Relaxed structures: Mo3P

A uniaxial stress strained Mo3P along [100]. Positive strain is tensile. The atoms and the rest of the lattice relaxed, so that the only stress is the imposed one.

Mo3P (I-42m), relaxed in PBEsol (Quantum ESPRESSO):
{"group": "I-42m", "cell": {"a": 9.742, "c": 4.801}, "sites": [["Mo", "8f", 0, 0.355, 0], ["Mo", "8i", 0.0925, 0.0925, 0.7675], ["Mo", "8i", 0.2013, 0.2013, 0.2672], ["P", "8g", 0, 0.2916, 0.5]]}

Mo3P (I-42m), -1.6% uniaxial strain along [100], relaxed in PBEsol (Quantum ESPRESSO):
{"group": "I222", "cell": {"a": 4.821, "b": 9.586, "c": 9.811}, "sites": [["Mo", "4g", 0, 0.3549, 0], ["Mo", "4i", 0, 0, 0.355], ["Mo", "8k", 0.2321, 0.0918, 0.9068], ["Mo", "8k", 0.2325, 0.2975, 0.7005], ["P", "4h", 0, 0.2084, 0.5], ["P", "4j", 0, 0.5, 0.2083]]}

Mo3P (I-42m), -0.8% uniaxial strain along [100], relaxed in PBEsol (Quantum ESPRESSO):
{"group": "I222", "cell": {"a": 4.812, "b": 9.664, "c": 9.775}, "sites": [["Mo", "4g", 0, 0.3549, 0], ["Mo", "4i", 0, 0, 0.355], ["Mo", "8k", 0.2323, 0.0921, 0.9071], ["Mo", "8k", 0.2326, 0.2981, 0.7009], ["P", "4h", 0, 0.2084, 0.5], ["P", "4j", 0, 0.5, 0.2084]]}

Mo3P (I-42m), +0.8% uniaxial strain along [100], relaxed in PBEsol (Quantum ESPRESSO):
{"group": "I222", "cell": {"a": 4.791, "b": 9.709, "c": 9.82}, "sites": [["Mo", "4g", 0, 0.3551, 0], ["Mo", "4i", 0, 0, 0.3551], ["Mo", "8k", 0.2326, 0.0921, 0.0929], ["Mo", "8k", 0.2331, 0.2983, 0.2992], ["P", "4h", 0, 0.2084, 0.5], ["P", "4j", 0, 0.5, 0.2084]]}

Mo3P (I-42m), +1.6% uniaxial strain along [100], relaxed in PBEsol (Quantum ESPRESSO):
{"group": "I222", "cell": {"a": 4.782, "b": 9.676, "c": 9.898}, "sites": [["Mo", "4g", 0, 0.3551, 0], ["Mo", "4i", 0, 0, 0.3552], ["Mo", "8k", 0.2327, 0.0918, 0.0933], ["Mo", "8k", 0.2334, 0.2978, 0.2999], ["P", "4h", 0, 0.2085, 0.5], ["P", "4j", 0, 0.5, 0.2085]]}

Mo3P (I-42m), +1.6% uniaxial strain along [100], other dimensions held, relaxed in PBEsol (Quantum ESPRESSO):
{"group": "I222", "cell": {"a": 4.801, "b": 9.742, "c": 9.898}, "sites": [["Mo", "4g", 0, 0.355, 0], ["Mo", "4i", 0, 0, 0.3551], ["Mo", "8k", 0.2326, 0.2983, 0.2998], ["Mo", "8k", 0.2327, 0.092, 0.093], ["P", "4h", 0, 0.2084, 0.5], ["P", "4j", 0, 0.5, 0.2085]]}
